Relaxed structures: GeSi4C

In strained GeSi4C, one Ge atom in 4 was replaced by As, In or Bi. All runs used one cell of 24 atoms, in which the atoms and the lattice normal to the strained plane relaxed.

GeSi4C (P3m1), under -2% of biaxial strain in the (0001) plane (on the ordered crystal's own axes), relaxed in PBEsol (GPAW):
{"group": "P3m1", "cell": {"a": 3.54, "c": 9.152}, "sites": [["C", "1a", 0, 0, 0.7483], ["Ge", "1b", "1/3", "2/3", 0.4252], ["Si", "1a", 0, 0, 0.5403], ["Si", "1b", "1/3", "2/3", 0.1665], ["Si", "1c", "2/3", "1/3", 0.063], ["Si", "1c", "2/3", "1/3", 0.8067]]}

As substituting for Ge in GeSi4C (P3m1), under -2% of biaxial strain in the (0001) plane (on the ordered crystal's own axes), 1 in 4, relaxed in PBEsol (GPAW):
{"group": "P3m1", "cell": {"a": 7.079, "c": 9.128}, "sites": [["As", "1a", 0, 0, 0.4306], ["C", "1c", "2/3", "1/3", 0.7511], ["C", "3d", 0.1647, 0.3295, 0.7479], ["Ge", "3d", 0.5024, 0.0048, 0.4245], ["Si", "1a", 0, 0, 0.1665], ["Si", "1b", "1/3", "2/3", 0.06], ["Si", "1b", "1/3", "2/3", 0.8031], ["Si", "1c", "2/3", "1/3", 0.5432], ["Si", "3d", 0.0013, 0.5007, 0.1655], ["Si", "3d", 0.1705, 0.3411, 0.5404], ["Si", "3d", 0.3308, 0.1654, 0.8067], ["Si", "3d", 0.3336, 0.1668, 0.0635]]}

In substituting for Ge in GeSi4C (P3m1), under -2% of biaxial strain in the (0001) plane (on the ordered crystal's own axes), 1 in 4, relaxed in PBEsol (GPAW):
{"group": "P3m1", "cell": {"a": 7.079, "c": 9.327}, "sites": [["C", "1c", "2/3", "1/3", 0.7419], ["C", "3d", 0.1692, 0.3384, 0.7551], ["Ge", "3d", 0.0021, 0.501, 0.4273], ["In", "1a", 0, 0, 0.3965], ["Si", "1a", 0, 0, 0.1314], ["Si", "1b", "1/3", "2/3", 0.0662], ["Si", "1b", "1/3", "2/3", 0.8144], ["Si", "1c", "2/3", "1/3", 0.5384], ["Si", "3d", 0.002, 0.501, 0.1704], ["Si", "3d", 0.1684, 0.3369, 0.5523], ["Si", "3d", 0.3427, 0.1714, 0.8069], ["Si", "3d", 0.3479, 0.1739, 0.0584]]}

Bi substituting for Ge in GeSi4C (P3m1), under -2% of biaxial strain in the (0001) plane (on the ordered crystal's own axes), 1 in 4, relaxed in PBEsol (GPAW):
{"group": "P3m1", "cell": {"a": 7.079, "c": 9.34}, "sites": [["Bi", "1a", 0, 0, 0.3946], ["C", "1c", "2/3", "1/3", 0.7426], ["C", "3d", 0.1672, 0.3343, 0.7558], ["Ge", "3d", 0.001, 0.5005, 0.4305], ["Si", "1a", 0, 0, 0.1066], ["Si", "1b", "1/3", "2/3", 0.0631], ["Si", "1b", "1/3", "2/3", 0.8113], ["Si", "1c", "2/3", "1/3", 0.5401], ["Si", "3d", 0.0066, 0.5033, 0.1742], ["Si", "3d", 0.1724, 0.3448, 0.5527], ["Si", "3d", 0.3407, 0.1703, 0.808], ["Si", "3d", 0.3566, 0.1783, 0.0595]]}
